Crystal record: RbH3Cu2S2O10 (C2/m)

RbH3Cu2S2O10 was derived from KH3Cu2S2O10 (C2/m) by replacing K by Rb.

VASP relaxed the cell in r2SCAN, with PBE PAW potentials (H, O, S, Cu, Rb_sv), a 520 eV cutoff, Gaussian smearing of 0.02 eV. That geometry also served for the hybrid HSE06 (VASP). A copy was also relaxed with PBEsol (Quantum ESPRESSO).

Computing times, on virtual CPUs of a shared Intel Xeon server
Method | k-points | One run
r2SCAN (VASP) | 4×4×3 | not given
r2SCAN (GPAW) | 4×4×3 | 26 min on 8 CPUs
PBEsol (Quantum ESPRESSO) | 4×4×3 | not given
B3PW91 (VASP) | 2×2×2 | not given
HSE06 (VASP) | 2×2×2 | not given
One run is the wall time to compute the 18-atom cell from scratch, at fixed geometry with those k-points, plus any analysis of its bands, orbitals and charges, which differs between methods.

The formation energy's elemental references include the S8 molecule. Bulk RbH3Cu2S2O10 was computed with parallel spins. At its relaxed geometry under PBEsol, one antiparallel start ends about 15 meV per magnetic atom lower, so the moment, gap and stability given are not the ground state's.

The crystal is monoclinic, C2/m (No. 12), with a = 8.995 Å, b = 6.286 Å, c = 7.837 Å, β = 116.8°. Its sites are H 2c (0, 0, 1/2), 4i (0.197, 0, 0.710); O 4i (0.151, 0, 0.571), 4i (0.330, 0, 0.017), 4i (0.322, 0, 0.321), 8j (0.036, 0.306, 0.281); S 4i (0.428, 0, 0.223); Rb 2a (0, 0, 0); Cu 4f (1/4, 1/4, 1/2).

At 0 K, the machine-learned potential SevenNet-0 finds it unstable, with imaginary vibration at the zone centre (down to 375i cm⁻¹).

Property | r2SCAN | HSE06 | PBEsol
Band gap (eV) | 1.13 | 3.82 | 0.33
Formation energy (eV/atom) | −1.371 | n/a | −1.288
Spin moment per atom (μB) | 0.11 | 0.11 | 0.11
Volume per atom (Å³) | 10.99 | n/a | 10.98

In r2SCAN the valence edge is mainly Cu d and O p; the conduction edge is mainly Cu d. The machine-learned potential SevenNet-0 disagrees on the volume per atom, giving 11.79 Å³. PBEsol+DMFT in the program w2dynamics has no result, as its Monte Carlo chains kept copper's hole in too low an orbital.